Relaxed structures: Li5NBr2

In Li5NBr2, one Br atom in 8 was replaced by Cl, Se or Te. All runs used one cell of 32 atoms, in which the atoms and the lattice relaxed.

Li5NBr2 (Immm), relaxed in r2SCAN:
{"group": "Immm", "cell": {"a": 3.891, "b": 6.019, "c": 11.73}, "sites": [["Br", "4j", 0, 0.5, 0.1741], ["Li", "2a", 0, 0, 0], ["Li", "8l", 0, 0.2836, 0.3807], ["N", "2b", 0, 0.5, 0.5]]}

Cl substituting for Br in Li5NBr2 (Immm), 1 in 8, relaxed in r2SCAN:
{"group": "Fmm2", "cell": {"a": 7.754, "b": 11.96, "c": 23.363}, "sites": [["Br", "4a", 0, 0, 0.1632], ["Br", "4a", 0, 0, 0.6632], ["Br", "4a", 0, 0, 0.8361], ["Br", "8b", 0.25, 0.25, 0.0871], ["Br", "8b", 0.25, 0.25, 0.4128], ["Cl", "4a", 0, 0, 0.3397], ["Li", "8c", 0, 0.1071, 0.4383], ["Li", "8c", 0, 0.1083, 0.9394], ["Li", "8c", 0, 0.1087, 0.5588], ["Li", "8c", 0, 0.1089, 0.0591], ["Li", "8c", 0, 0.2402, 0.7511], ["Li", "8d", 0.25, 0, 0.4993], ["Li", "16e", 0.2382, 0.14, 0.3106], ["Li", "16e", 0.2455, 0.1417, 0.1908], ["N", "4a", 0, 0, 0.4988], ["N", "4a", 0, 0, 0.9994], ["N", "8b", 0.25, 0.25, 0.251]]}

Cl substituting for Br in Li5NBr2 (Immm), 1 in 8, relaxed in PBEsol:
{"group": "Fmm2", "cell": {"a": 7.712, "b": 11.877, "c": 23.187}, "sites": [["Br", "4a", 0, 0, 0.1627], ["Br", "4a", 0, 0, 0.6632], ["Br", "4a", 0, 0, 0.836], ["Br", "8b", 0.25, 0.25, 0.0874], ["Br", "8b", 0.25, 0.25, 0.4127], ["Cl", "4a", 0, 0, 0.3401], ["Li", "8c", 0, 0.1077, 0.4381], ["Li", "8c", 0, 0.1088, 0.9389], ["Li", "8c", 0, 0.1092, 0.5592], ["Li", "8c", 0, 0.1095, 0.0592], ["Li", "8c", 0, 0.2389, 0.7511], ["Li", "8d", 0.25, 0, 0.4993], ["Li", "16e", 0.2369, 0.1394, 0.3109], ["Li", "16e", 0.2448, 0.1413, 0.1906], ["N", "4a", 0, 0, 0.4989], ["N", "4a", 0, 0, 0.9993], ["N", "8b", 0.25, 0.25, 0.251]]}

Se substituting for Br in Li5NBr2 (Immm), 1 in 8, spin-polarized, relaxed in r2SCAN:
{"group": "Fmm2", "cell": {"a": 7.842, "b": 11.998, "c": 23.047}, "sites": [["Br", "4a", 0, 0, 0.161], ["Br", "4a", 0, 0, 0.659], ["Br", "4a", 0, 0, 0.8354], ["Br", "8b", 0.25, 0.25, 0.0865], ["Br", "8b", 0.25, 0.25, 0.4183], ["Li", "8c", 0, 0.108, 0.0585], ["Li", "8c", 0, 0.1085, 0.9365], ["Li", "8c", 0, 0.11, 0.4336], ["Li", "8c", 0, 0.1135, 0.5571], ["Li", "8c", 0, 0.2459, 0.756], ["Li", "8d", 0.247, 0, 0.9948], ["Li", "16e", 0.2363, 0.1373, 0.3135], ["Li", "16e", 0.2476, 0.1408, 0.1922], ["N", "4a", 0, 0, 0.4974], ["N", "4a", 0, 0, 0.9977], ["N", "8b", 0.25, 0.25, 0.2525], ["Se", "4a", 0, 0, 0.3389]]}

Se substituting for Br in Li5NBr2 (Immm), 1 in 8, spin-polarized, relaxed in PBEsol:
{"group": "Fmm2", "cell": {"a": 7.798, "b": 11.86, "c": 22.908}, "sites": [["Br", "4a", 0, 0, 0.1622], ["Br", "4a", 0, 0, 0.6597], ["Br", "4a", 0, 0, 0.837], ["Br", "8b", 0.25, 0.25, 0.0875], ["Br", "8b", 0.25, 0.25, 0.417], ["Li", "8c", 0, 0.1074, 0.432], ["Li", "8c", 0, 0.1087, 0.0599], ["Li", "8c", 0, 0.1102, 0.9381], ["Li", "8c", 0, 0.1132, 0.5557], ["Li", "8c", 0, 0.2423, 0.2567], ["Li", "8d", 0.2488, 0, 0.9955], ["Li", "16e", 0.2445, 0.1361, 0.3138], ["Li", "16e", 0.2456, 0.1395, 0.6919], ["N", "4a", 0, 0, 0.4962], ["N", "4a", 0, 0, 0.9988], ["N", "8b", 0.25, 0.25, 0.2527], ["Se", "4a", 0, 0, 0.333]]}

Te substituting for Br in Li5NBr2 (Immm), 1 in 8, spin-polarized, relaxed in r2SCAN:
{"group": "Fmm2", "cell": {"a": 7.89, "b": 12.006, "c": 23.408}, "sites": [["Br", "4a", 0, 0, 0.1598], ["Br", "4a", 0, 0, 0.6617], ["Br", "4a", 0, 0, 0.8397], ["Br", "8b", 0.25, 0.25, 0.088], ["Br", "8b", 0.25, 0.25, 0.4156], ["Li", "8c", 0, 0.1066, 0.4357], ["Li", "8c", 0, 0.1071, 0.0599], ["Li", "8c", 0, 0.1094, 0.9407], ["Li", "8c", 0, 0.111, 0.5564], ["Li", "8c", 0, 0.2268, 0.2554], ["Li", "8d", 0.2492, 0, 0.9975], ["Li", "16e", 0.2339, 0.1411, 0.8126], ["Li", "16e", 0.2392, 0.1403, 0.6913], ["N", "4a", 0, 0, 0.4978], ["N", "4a", 0, 0, 0.9997], ["N", "8b", 0.25, 0.25, 0.2515], ["Te", "4a", 0, 0, 0.3241]]}

Te substituting for Br in Li5NBr2 (Immm), 1 in 8, spin-polarized, relaxed in PBEsol:
{"group": "Fmm2", "cell": {"a": 7.838, "b": 11.937, "c": 23.18}, "sites": [["Br", "4a", 0, 0, 0.1603], ["Br", "4a", 0, 0, 0.6605], ["Br", "4a", 0, 0, 0.8402], ["Br", "8b", 0.25, 0.25, 0.088], ["Br", "8b", 0.25, 0.25, 0.4157], ["Li", "8c", 0, 0.1074, 0.4351], ["Li", "8c", 0, 0.1077, 0.0605], ["Li", "8c", 0, 0.11, 0.9405], ["Li", "8c", 0, 0.1116, 0.5566], ["Li", "8c", 0, 0.227, 0.2552], ["Li", "8d", 0.2492, 0, 0.9974], ["Li", "16e", 0.2331, 0.1411, 0.8128], ["Li", "16e", 0.2395, 0.1397, 0.6913], ["N", "4a", 0, 0, 0.4975], ["N", "4a", 0, 0, 0.9999], ["N", "8b", 0.25, 0.25, 0.2516], ["Te", "4a", 0, 0, 0.3239]]}
